Relaxed structures: SrMoW5S8

Hydrostatic pressure was applied to SrMoW5S8. The atoms and the lattice relaxed at each pressure.

SrMoW5S8 (P1), relaxed in PBEsol (VASP):
15
Lattice="4.5446 2.6352 3.835 -4.5456 2.6361 3.8356 0.0003 -5.2703 3.8347" pbc="T T T"
S -0.01 -0.005 2.8
W -0.875 -1.277 4.616
Mo 1.537 -0.125 4.623
W -0.66 1.4 4.609
S 1.17 -2.59 4.814
S -2.819 0.275 4.805
S 1.638 2.312 4.807
S -1.646 -2.309 6.7
S 2.815 -0.273 6.711
S -1.17 2.591 6.68
W 0.667 -1.401 6.89
W -1.528 0.126 6.882
W 0.878 1.277 6.885
Sr 4.532 -2.63 7.673
S 0.013 0.002 8.71

SrMoW5S8 (P1), at 5 GPa, relaxed in r2SCAN (VASP):
15
Lattice="4.5089 2.6428 3.8432 -4.4776 2.6241 3.8195 -0.0006 -5.2771 3.8382" pbc="T T T"
S -0.039 -0.007 2.802
Sr 4.502 2.643 3.846
W -0.851 -1.281 4.627
Mo 1.516 -0.125 4.648
W -0.645 1.391 4.618
S 1.169 -2.634 4.833
S -2.814 0.285 4.791
S 1.655 2.326 4.806
S -1.633 -2.33 6.699
S 2.842 -0.293 6.723
S -1.137 2.621 6.656
W -1.476 0.114 6.85
W 0.685 -1.402 6.877
W 0.887 1.269 6.873
S 0.063 -0.005 8.702

SrMoW5S8 (P1), at 5 GPa, relaxed in PBEsol (VASP):
15
Lattice="4.4445 2.5708 3.8065 -4.4468 2.5699 3.8099 -0.002 -5.1397 3.8075" pbc="T T T"
S -0.002 -0.005 2.762
Sr 4.436 2.573 3.81
W -0.876 -1.267 4.566
Mo 1.535 -0.129 4.57
W -0.656 1.393 4.562
S 1.153 -2.572 4.805
S -2.803 0.283 4.801
S 1.639 2.286 4.8
S -1.65 -2.285 6.624
S 2.795 -0.281 6.631
S -1.159 2.574 6.611
W 0.657 -1.393 6.857
W -1.533 0.129 6.855
W 0.875 1.268 6.853
S 0.001 0.004 8.668

SrMoW5S8 (P1), at 10 GPa, relaxed in r2SCAN (VASP):
15
Lattice="4.4295 2.5667 3.8046 -4.426 2.5618 3.8038 -0.0024 -5.13 3.8053" pbc="T T T"
S -0.008 -0.007 2.758
Sr 4.423 2.567 3.807
W -0.863 -1.263 4.571
Mo 1.523 -0.124 4.578
W -0.652 1.38 4.565
S 1.157 -2.594 4.808
S -2.812 0.284 4.798
S 1.648 2.3 4.8
S -1.654 -2.298 6.615
S 2.811 -0.285 6.628
S -1.157 2.59 6.595
W 0.66 -1.382 6.843
W -1.514 0.122 6.837
W 0.867 1.262 6.839
S 0.008 0.004 8.66

SrMoW5S8 (P1), at 10 GPa, relaxed in PBEsol (VASP):
15
Lattice="4.3656 2.5245 3.788 -4.3664 2.5218 3.7907 -0.0027 -5.046 3.7893" pbc="T T T"
S 0.001 -0.005 2.737
Sr 4.36 2.526 3.791
W -0.872 -1.26 4.535
Mo 1.528 -0.129 4.539
W -0.651 1.385 4.532
S 1.141 -2.563 4.803
S -2.789 0.288 4.799
S 1.64 2.269 4.799
S -1.649 -2.271 6.568
S 2.782 -0.288 6.574
S -1.147 2.565 6.558
W 0.653 -1.387 6.832
W -1.527 0.129 6.83
W 0.871 1.261 6.828
S 0 0.005 8.637

SrMoW5S8 (P1), at 15 GPa, relaxed in r2SCAN (VASP):
15
Lattice="4.3617 2.5248 3.7846 -4.3598 2.5203 3.7855 -0.003 -5.0457 3.7858" pbc="T T T"
S -0.003 -0.006 2.733
Sr 4.356 2.524 3.787
W -0.861 -1.256 4.538
Mo 1.519 -0.124 4.543
W -0.65 1.375 4.533
S 1.147 -2.579 4.801
S -2.798 0.287 4.793
S 1.645 2.283 4.795
S -1.15 2.577 6.546
S -1.652 -2.282 6.561
S 2.795 -0.288 6.572
W 0.654 -1.376 6.818
W -1.514 0.123 6.814
W 0.863 1.257 6.814
S 0.003 0.006 8.627

SrMoW5S8 (P1), at 15 GPa, relaxed in PBEsol (VASP):
15
Lattice="4.2994 2.4858 3.7732 -4.2992 2.4821 3.7755 -0.0031 -4.9687 3.7752" pbc="T T T"
S 0.002 -0.004 2.717
Sr 4.295 2.487 3.776
W -0.867 -1.255 4.512
Mo 1.521 -0.128 4.516
W -0.649 1.378 4.509
S 1.134 -2.555 4.805
S -2.778 0.291 4.8
S 1.639 2.257 4.8
S -1.647 -2.261 6.522
S 2.772 -0.291 6.528
S -1.14 2.556 6.514
W 0.65 -1.38 6.811
W -1.52 0.126 6.81
W 0.866 1.255 6.807
S 0 0.004 8.612
